Crystal record: Pd3TeS2 (R32)

Pd3TeS2 was modelled from PdTe (P63/mmc) by replacing 66.7% of the Te by S in an ordered pattern.

Method
We optimised the atoms and lattice with plane-wave r2SCAN in our DFT code, keeping the symmetry. For comparison we relaxed it with the hybrid HSE06 (our DFT code), PBEsol (our DFT code) and the machine-learned potential PET-OMAD-S.

Computing times, on virtual CPUs of a shared AMD EPYC server
Method | k-points | One run
r2SCAN (our DFT code) | 5×5×5 | 70 s on 1 CPU
r2SCAN (VASP) | 5×5×5 | not given
PBEsol (our DFT code) | 5×5×5 | 54 s on 1 CPU
MS-PBEl (VASP) | 5×5×5 | not given
rSCAN (VASP) | 5×5×5 | not given
HSE06 (our DFT code) | 5×5×5 | 1.9 min on 6 CPUs
PET-OMAD-S | n/a | under 1 s on 1 CPU
One run is the wall time to compute the 12-atom cell from scratch, at fixed geometry with those k-points, plus any analysis of its bands, orbitals and charges, which differs between methods.

A machine-learned potential finds that this structure, once disturbed, distorts and gains at least 48 meV per atom. The formation energy's elemental references include the S8 molecule. HSE06 tends to make a metal's bands too wide and its moments too large, so a GGA is often nearer to measurement. The density of states is a broadened average over interpolated bands, and can be 20% or more from the value at the Fermi level itself.

Structure
The crystal is trigonal (R32). Its primitive cell in extended XYZ format, in Å:
12
Lattice="-1.9102 3.3085 5.7489 -1.9102 -3.3085 5.7489 3.8203 0 5.7489" pbc="T T T"
Pd 3.674 0.005 5.719
Pd 0.069 -0.129 5.719
Pd 0.077 0.124 11.468
Pd -0.069 -0.129 2.904
Pd 0.146 0.005 8.653
Pd -0.077 0.124 14.402
Te -1.91 -1.103 7.277
Te 0 2.206 7.095
S 1.91 -1.103 7.186
S -0.005 -2.203 10.061
S 1.916 1.106 10.061
S -1.91 1.097 10.061

Properties
Formation energy (eV/atom): r2SCAN gives −0.258, HSE06 gives −0.251, PBEsol gives −0.263, PET-OMAD-S gives −0.246
Volume per atom (Å³): r2SCAN gives 18.17, HSE06 gives 17.86, PBEsol gives 17.58, PET-OMAD-S gives 17.60
Density of states within 0.4 eV of E_F (states/eV per atom): r2SCAN gives 0.55, HSE06 gives 0.44, PBEsol gives 0.56

It has no band gap in r2SCAN, and the states at the Fermi level are mainly Pd d and S p. It has none in HSE06 either.

Stability
At 0 K, PET-OMAD-S finds it unstable against strain.